Relaxed structures: CeCu2SiGe

Films of CeCu2SiGe with (100) faces were cut to different thicknesses. Each has the bulk's composition, and bare surfaces. The in-plane lattice was held at the bulk's, and all atoms relaxed.

CeCu2SiGe (I4mm), spin-polarized, relaxed in PBEsol:
{"group": "I4mm", "cell": {"a": 4.068, "c": 9.839}, "sites": [["Ce", "2a", 0, 0, 0.0014], ["Cu", "4b", 0, 0.5, 0.2461], ["Ge", "2a", 0, 0, 0.381], ["Si", "2a", 0, 0, 0.6253]]}

The (100) surface of CeCu2SiGe (I4mm), 4.1 Å film, spin-polarized, relaxed in PBEsol:
10
Lattice="9.8386 0 0 0 4.0685 0 0 0 15.0342" pbc="T T F"
Ge 8.64 2.034 6.269
Cu 7.378 0 6.528
Si 1.306 2.034 6.5
Cu 2.425 0 6.712
Ce 4.848 2.034 6.725
Ce 9.767 0 8.31
Cu 7.344 2.034 8.322
Si 6.225 0 8.534
Cu 2.459 2.034 8.506
Ge 3.721 0 8.765
